Relaxed structures: NbSnS3Se

The amount of Cl in NbSnS3Se was varied, by putting it in place of one S atom (site 1 of 3) in cells of 24 and 12 atoms. In each cell the atoms and the lattice relaxed.

Cl substituting for S (site 1 of 3) in NbSnS3Se (P3m1), 8.33% Cl, relaxed in PBE+D3(BJ):
{"group": "P3m1", "cell": {"a": 7.172, "c": 11.662}, "sites": [["Cl", "1a", 0, 0, 0.6052], ["Nb", "1c", "2/3", "1/3", 0.4842], ["Nb", "3d", 0.1947, 0.3894, 0.4973], ["S", "1a", 0, 0, 0.1401], ["S", "1b", "1/3", "2/3", 0.3526], ["S", "3d", 0.3311, 0.1655, 0.3819], ["S", "3d", 0.5017, 0.0034, 0.1377], ["S", "3d", 0.5029, 0.0059, 0.624], ["Se", "1b", "1/3", "2/3", 0.8663], ["Se", "3d", 0.3307, 0.1654, 0.8648], ["Sn", "1c", "2/3", "1/3", 0.0056], ["Sn", "3d", 0.1665, 0.333, 0.0096]]}

Cl substituting for S (site 1 of 3) in NbSnS3Se (P3m1), 16.7% Cl, relaxed in PBE+D3(BJ):
12
Lattice="1.7774 -3.0785 0 -3.5548 0 0 0 0 -23.5449" pbc="T T T"
Se -1.777 -1.026 -21.901
S 0 -2.052 -19.114
Nb 0 0 -17.659
S -1.777 -1.026 -16.207
S 0 -2.052 -13.519
Sn 0 0 -12.001
Se -1.777 -1.026 -10.315
Cl 0 -2.052 -7.265
Nb 0 0 -5.635
S -1.777 -1.026 -4.283
S 0 -2.052 -1.562
Sn 0 0 -0.036
